Tetragonal Mg2In9Ga from first principles

The starting structure is a calculated one from the Alexandria database (agm005867343).

The geometry is from r2SCAN (our DFT code, 500 eV cutoff) under symmetry constraints. Values from the machine-learned potential PET-OMAD-S follow a separate relaxation.

Computing times, on virtual CPUs of a shared AMD EPYC server
Method | k-points | One run
r2SCAN (our DFT code) | 7×7×2 | 56 s on 1 CPU
r2SCAN (VASP) | 7×7×2 | not given
r2SCAN+SOC (our DFT code) | 7×7×2 | 74 s on 2 CPUs
OFR2 (VASP) | 7×7×2 | not given
HSE06 (our DFT code) | 7×7×2 | 64 s on 6 CPUs
PET-OMAD-S | n/a | under 1 s on 1 CPU
One run is the wall time to compute the 12-atom cell from scratch, at fixed geometry with those k-points, plus any analysis of its bands, orbitals and charges, which differs between methods.

The density of states is a broadened average over interpolated bands, and can be 20% or more from the value at the Fermi level itself.

Property | r2SCAN | PET-OMAD-S
Formation energy (eV/atom) | −0.018 | −0.028
Bulk modulus (GPa) | n/a | 43
Density of states within 0.4 eV of E_F (states/eV per atom) | 0.43 | n/a

At 0 K, PET-OMAD-S finds no imaginary vibration in a supercell of 48 atoms.

{"space_group": "P4/mmm (No. 123)", "abc_angstrom": [4.55, 4.55, 14.051], "angles": [90, 90, 90], "sites": [["Mg", "2g", 0, 0, 0.3358], ["Ga", "1a", 0, 0, 0], ["In", "1c", 0.5, 0.5, 0], ["In", "2e", 0, 0.5, 0.5], ["In", "2h", 0.5, 0.5, 0.3351], ["In", "4i", 0, 0.5, 0.168]]}